Magnetic moments of TbGd2Pd (Pnma)

The starting structure is that of Tb3Pt (Pnma), with the Tb on one of its sites replaced by Gd, and Pt replaced by Pd.

Method
VASP relaxed the atoms and the lattice in PBE+U, with PBE PAW potentials (Pd, Gd, Tb_3), a 520 eV cutoff, Gaussian smearing of 0.1 eV, U = 6 eV on Gd f and 4×3×4 k-points along the computed cell's own vectors. The spins are collinear and spin–orbit coupling is left out, so no moment has an orbital part. An atom's moment is the part within a sphere round it, so the atoms' moments needn't add up to the cell's. In a test, a search of spin orders like the one below ended with antiparallel spins for three in four known antiferromagnets, and with parallel ones for seven in eight ferromagnets.

Computing times, on virtual CPUs of a shared server
Method | k-points | Work | Runs | Total CPU time
PBE+U (VASP) | 4×3×4 | 1 cell of 16 atoms, relaxed | 5 | 28 h
A total includes any relaxation, mostly from another method's geometry, and further runs for band edges, spin states, other properties or references, whose cells and meshes can differ.

The 4f electrons of Tb are frozen in the core, as in Tb³⁺, so no computed moment includes theirs. By Hund's rules the free ion has 9 μB, from spin and orbit together, and a crystal's field can lower that. The PBE+U formation energy is against the pure elements, each relaxed by the same method, and has no fitted corrections. In a test on known compounds, such values lay typically 0.05 eV per atom from measured enthalpies, and over 0.18 in one case of ten. It doesn't show whether the crystal is stable against other compounds.

Results
Net spin moment of the 16-atom cell, without the 4f electrons of Tb: PBE+U gives 61.35 μB
Formation energy: PBE+U gives −0.429 eV/atom
Volume: PBE+U gives 28.72 Å³ per atom

In PBE+U the state given has parallel spins, and no gap or one of under 0.1 eV. Its spins started with sizes of 7 μB on Gd. The crystal was first relaxed from a start with parallel spins, and two other patterns of signs were then tried at that geometry. The first state is the one given. The nearest other had antiparallel spins that cancel, and lay 2 meV per atom of Gd above it. So small a difference leaves the true order open. The relaxation kept the symmetry of the atoms and their starting spins. Any distortions of under 0.02 Å were then averaged out.

Structure
The crystal is orthorhombic, Pnma (No. 62), with a = 7.145 Å, b = 9.914 Å, c = 6.487 Å. These and the sites are of the conventional cell, and the computed one has 16 atoms.

Element | Site | Position | Spin moment in PBE+U, without the 4f electrons of Tb (μB)
Pd | 4c | 0.3843, 1/4, 0.4393 | 0.00
Gd | 8d | 0.1814, 0.0608, 0.1716 | 7.04
Tb | 4c | 0.0281, 1/4, 0.6428 | 0.11